Relaxed structures: Mg8S7Se

One point defect at a time was put into Mg8S7Se: Mg vacancy (site 4 of 8); Mg vacancy (site 6 of 8); Mg vacancy (site 7 of 8). The perfect cell has 48 atoms. Its lattice was held, and the atoms relaxed.

A neutral Mg vacancy (site 4 of 8) in Mg8S7Se (P3m1), 48-atom cell, spin-polarized, relaxed in PBE (VASP):
{"group": "P31m", "cell": {"a": 7.026, "c": 26.401}, "sites": [["Mg", "1a", 0, 0, 0.3755], ["Mg", "1a", 0, 0, 0.7467], ["Mg", "2b", "1/3", "2/3", 0.1267], ["Mg", "2b", "1/3", "2/3", 0.3756], ["Mg", "2b", "1/3", "2/3", 0.7467], ["Mg", "3c", 0, 0.3323, 0.2516], ["Mg", "3c", 0, 0.3333, 0.623], ["Mg", "3c", 0, 0.3337, 0.0069], ["Mg", "3c", 0, 0.6667, 0.4993], ["Mg", "3c", 0, 0.6668, 0.8703], ["S", "1a", 0, 0, 0.0325], ["S", "1a", 0, 0, 0.2824], ["S", "1a", 0, 0, 0.6535], ["S", "2b", "1/3", "2/3", 0.0339], ["S", "2b", "1/3", "2/3", 0.2824], ["S", "2b", "1/3", "2/3", 0.6535], ["S", "3c", 0, 0.3333, 0.5298], ["S", "3c", 0, 0.3468, 0.1589], ["S", "3c", 0, 0.6666, 0.7771], ["S", "3c", 0, 0.6667, 0.4061], ["Se", "3c", 0, 0.333, 0.9077]]}

A neutral Mg vacancy (site 7 of 8) in Mg8S7Se (P3m1), 48-atom cell, spin-polarized, relaxed in PBE (VASP):
{"group": "P31m", "cell": {"a": 7.026, "c": 26.401}, "sites": [["Mg", "1a", 0, 0, 0.0072], ["Mg", "1a", 0, 0, 0.2519], ["Mg", "2b", "1/3", "2/3", 0.0071], ["Mg", "2b", "1/3", "2/3", 0.2519], ["Mg", "2b", "1/3", "2/3", 0.6197], ["Mg", "3c", 0, 0.3323, 0.4987], ["Mg", "3c", 0, 0.3332, 0.8707], ["Mg", "3c", 0, 0.6667, 0.1295], ["Mg", "3c", 0, 0.6668, 0.7468], ["Mg", "3c", 0, 0.6669, 0.3753], ["S", "1a", 0, 0, 0.1586], ["S", "1a", 0, 0, 0.5261], ["S", "2b", "1/3", "2/3", 0.1586], ["S", "2b", "1/3", "2/3", 0.5272], ["S", "3c", 0, 0.3325, 0.7779], ["S", "3c", 0, 0.3333, 0.4047], ["S", "3c", 0, 0.6468, 0.6544], ["S", "3c", 0, 0.6666, 0.2816], ["S", "3c", 0, 0.6666, 0.0361], ["Se", "1a", 0, 0, 0.9088], ["Se", "2b", "1/3", "2/3", 0.9087]]}
